Relaxed structures: Ce2N2Se

Biaxial strain was applied to Ce2N2Se in the (0001) plane. Positive strain is tensile. The atoms and the rest of the lattice relaxed, so that the only stress is the imposed one.

Ce2N2Se (P-3m1), relaxed in PBEsol+SOC (our DFT code):
{"group": "P-3m1", "cell": {"a": 3.89, "c": 6.902}, "sites": [["Ce", "2d", "1/3", "2/3", 0.2956], ["N", "2d", "1/3", "2/3", 0.625], ["Se", "1a", 0, 0, 0]]}

Ce2N2Se (P-3m1), relaxed in r2SCAN+rVV10+SOC (our DFT code):
{"group": "P-3m1", "cell": {"a": 3.914, "c": 6.959}, "sites": [["Ce", "2d", "1/3", "2/3", 0.2965], ["N", "2d", "1/3", "2/3", 0.6248], ["Se", "1a", 0, 0, 0]]}

Ce2N2Se (P-3m1), -1% biaxial strain in the (0001) plane, relaxed in HSE06 (our DFT code):
{"group": "P-3m1", "cell": {"a": 3.861, "c": 6.969}, "sites": [["Ce", "2d", "1/3", "2/3", 0.2984], ["N", "2d", "1/3", "2/3", 0.6241], ["Se", "1a", 0, 0, 0]]}

Ce2N2Se (P-3m1), -1% biaxial strain in the (0001) plane, relaxed in PBEsol (VASP):
{"group": "P-3m1", "cell": {"a": 3.852, "c": 6.955}, "sites": [["Ce", "2d", "1/3", "2/3", 0.2951], ["N", "2d", "1/3", "2/3", 0.6251], ["Se", "1a", 0, 0, 0]]}

Ce2N2Se (P-3m1), -1% biaxial strain in the (0001) plane, relaxed in r2SCAN (our DFT code):
{"group": "P-3m1", "cell": {"a": 3.89, "c": 7.038}, "sites": [["Ce", "2d", "1/3", "2/3", 0.2968], ["N", "2d", "1/3", "2/3", 0.6244], ["Se", "1a", 0, 0, 0]]}

Ce2N2Se (P-3m1), -1% biaxial strain in the (0001) plane, relaxed in r2SCAN+rVV10+SOC (our DFT code):
{"group": "P-3m1", "cell": {"a": 3.875, "c": 7.013}, "sites": [["Ce", "2d", "1/3", "2/3", 0.2961], ["N", "2d", "1/3", "2/3", 0.625], ["Se", "1a", 0, 0, 0]]}

Ce2N2Se (P-3m1), -2% biaxial strain in the (0001) plane, relaxed in HSE06 (our DFT code):
{"group": "P-3m1", "cell": {"a": 3.822, "c": 7.024}, "sites": [["Ce", "2d", "1/3", "2/3", 0.2977], ["N", "2d", "1/3", "2/3", 0.6247], ["Se", "1a", 0, 0, 0]]}

Ce2N2Se (P-3m1), -2% biaxial strain in the (0001) plane, relaxed in PBEsol (VASP):
{"group": "P-3m1", "cell": {"a": 3.813, "c": 7.01}, "sites": [["Ce", "2d", "1/3", "2/3", 0.2949], ["N", "2d", "1/3", "2/3", 0.6249], ["Se", "1a", 0, 0, 0]]}

Ce2N2Se (P-3m1), -2% biaxial strain in the (0001) plane, relaxed in r2SCAN (our DFT code):
{"group": "P-3m1", "cell": {"a": 3.851, "c": 7.092}, "sites": [["Ce", "2d", "1/3", "2/3", 0.2964], ["N", "2d", "1/3", "2/3", 0.6247], ["Se", "1a", 0, 0, 0]]}

Ce2N2Se (P-3m1), -2% biaxial strain in the (0001) plane, relaxed in r2SCAN+rVV10+SOC (our DFT code):
{"group": "P-3m1", "cell": {"a": 3.836, "c": 7.068}, "sites": [["Ce", "2d", "1/3", "2/3", 0.2957], ["N", "2d", "1/3", "2/3", 0.6252], ["Se", "1a", 0, 0, 0]]}

Ce2N2Se (P-3m1), -3% biaxial strain in the (0001) plane, relaxed in HSE06 (our DFT code):
{"group": "P-3m1", "cell": {"a": 3.783, "c": 7.081}, "sites": [["Ce", "2d", "1/3", "2/3", 0.297], ["N", "2d", "1/3", "2/3", 0.6252], ["Se", "1a", 0, 0, 0]]}

Ce2N2Se (P-3m1), -3% biaxial strain in the (0001) plane, relaxed in PBEsol (VASP):
{"group": "P-3m1", "cell": {"a": 3.774, "c": 7.065}, "sites": [["Ce", "2d", "1/3", "2/3", 0.2946], ["N", "2d", "1/3", "2/3", 0.6245], ["Se", "1a", 0, 0, 0]]}

Ce2N2Se (P-3m1), -3% biaxial strain in the (0001) plane, relaxed in r2SCAN (our DFT code):
{"group": "P-3m1", "cell": {"a": 3.812, "c": 7.148}, "sites": [["Ce", "2d", "1/3", "2/3", 0.2959], ["N", "2d", "1/3", "2/3", 0.6249], ["Se", "1a", 0, 0, 0]]}

Ce2N2Se (P-3m1), -3% biaxial strain in the (0001) plane, relaxed in PBEsol+SOC (our DFT code):
{"group": "P-3m1", "cell": {"a": 3.773, "c": 7.065}, "sites": [["Ce", "2d", "1/3", "2/3", 0.2948], ["N", "2d", "1/3", "2/3", 0.6244], ["Se", "1a", 0, 0, 0]]}

Ce2N2Se (P-3m1), -3% biaxial strain in the (0001) plane, relaxed in r2SCAN+rVV10+SOC (our DFT code):
{"group": "P-3m1", "cell": {"a": 3.797, "c": 7.124}, "sites": [["Ce", "2d", "1/3", "2/3", 0.2953], ["N", "2d", "1/3", "2/3", 0.6251], ["Se", "1a", 0, 0, 0]]}

Ce2N2Se (P-3m1), -3% biaxial strain in the (0001) plane, other dimensions held, relaxed in HSE06 (our DFT code):
{"group": "P-3m1", "cell": {"a": 3.783, "c": 6.915}, "sites": [["Ce", "2d", "1/3", "2/3", 0.2954], ["N", "2d", "1/3", "2/3", 0.6263], ["Se", "1a", 0, 0, 0]]}

Ce2N2Se (P-3m1), -3% biaxial strain in the (0001) plane, other dimensions held, relaxed in PBEsol (VASP):
{"group": "P-3m1", "cell": {"a": 3.774, "c": 6.901}, "sites": [["Ce", "2d", "1/3", "2/3", 0.2928], ["N", "2d", "1/3", "2/3", 0.626], ["Se", "1a", 0, 0, 0]]}

Ce2N2Se (P-3m1), -3% biaxial strain in the (0001) plane, other dimensions held, relaxed in r2SCAN (our DFT code):
{"group": "P-3m1", "cell": {"a": 3.812, "c": 6.984}, "sites": [["Ce", "2d", "1/3", "2/3", 0.2942], ["N", "2d", "1/3", "2/3", 0.626], ["Se", "1a", 0, 0, 0]]}

Ce2N2Se (P-3m1), -3% biaxial strain in the (0001) plane, other dimensions held, relaxed in r2SCAN+rVV10+SOC (our DFT code):
{"group": "P-3m1", "cell": {"a": 3.797, "c": 6.958}, "sites": [["Ce", "2d", "1/3", "2/3", 0.2936], ["N", "2d", "1/3", "2/3", 0.6264], ["Se", "1a", 0, 0, 0]]}
